Relaxed structures: Co4NiCu3

In Co4NiCu3, every Cu atom was replaced by Pd or Ag. Each began in the structure of Co4NiCu3, and the atoms and the lattice relaxed within its symmetry.

Co4NiCu3 (R-3m), spin-polarized, relaxed in r2SCAN (VASP):
{"group": "R-3m", "cell": {"a": 4.986, "c": 12.299}, "sites": [["Co", "3b", 0, 0, 0.5], ["Co", "9e", 0, 0.5, 0], ["Cu", "9d", 0, 0.5, 0.5], ["Ni", "3a", 0, 0, 0]]}

Co4NiPd3 (R-3m), spin-polarized, relaxed in PBEsol (Quantum ESPRESSO):
{"group": "R-3m", "cell": {"a": 5.198, "c": 12.524}, "sites": [["Co", "3b", 0, 0, 0.5], ["Co", "9e", 0, 0.5, 0], ["Ni", "3a", 0, 0, 0], ["Pd", "9d", 0, 0.5, 0.5]]}

Co4NiAg3 (R-3m), spin-polarized, relaxed in PBEsol (Quantum ESPRESSO):
{"group": "R-3m", "cell": {"a": 5.283, "c": 12.789}, "sites": [["Ag", "9d", 0, 0.5, 0.5], ["Co", "3b", 0, 0, 0.5], ["Co", "9e", 0, 0.5, 0], ["Ni", "3a", 0, 0, 0]]}

Co4NiAg3 (R-3m), held on the lattice of Co4NiCu3, spin-polarized, relaxed in r2SCAN (VASP):
{"group": "R-3m", "cell": {"a": 4.986, "c": 12.299}, "sites": [["Ag", "9d", 0, 0.5, 0.5], ["Co", "3b", 0, 0, 0.5], ["Co", "9e", 0, 0.5, 0], ["Ni", "3a", 0, 0, 0]]}

Co4NiAg3 (R-3m), held on the lattice of Co4NiCu3, spin-polarized, relaxed in PBEsol (Quantum ESPRESSO):
{"group": "R-3m", "cell": {"a": 4.952, "c": 12.117}, "sites": [["Ag", "9d", 0, 0.5, 0.5], ["Co", "3b", 0, 0, 0.5], ["Co", "9e", 0, 0.5, 0], ["Ni", "3a", 0, 0, 0]]}
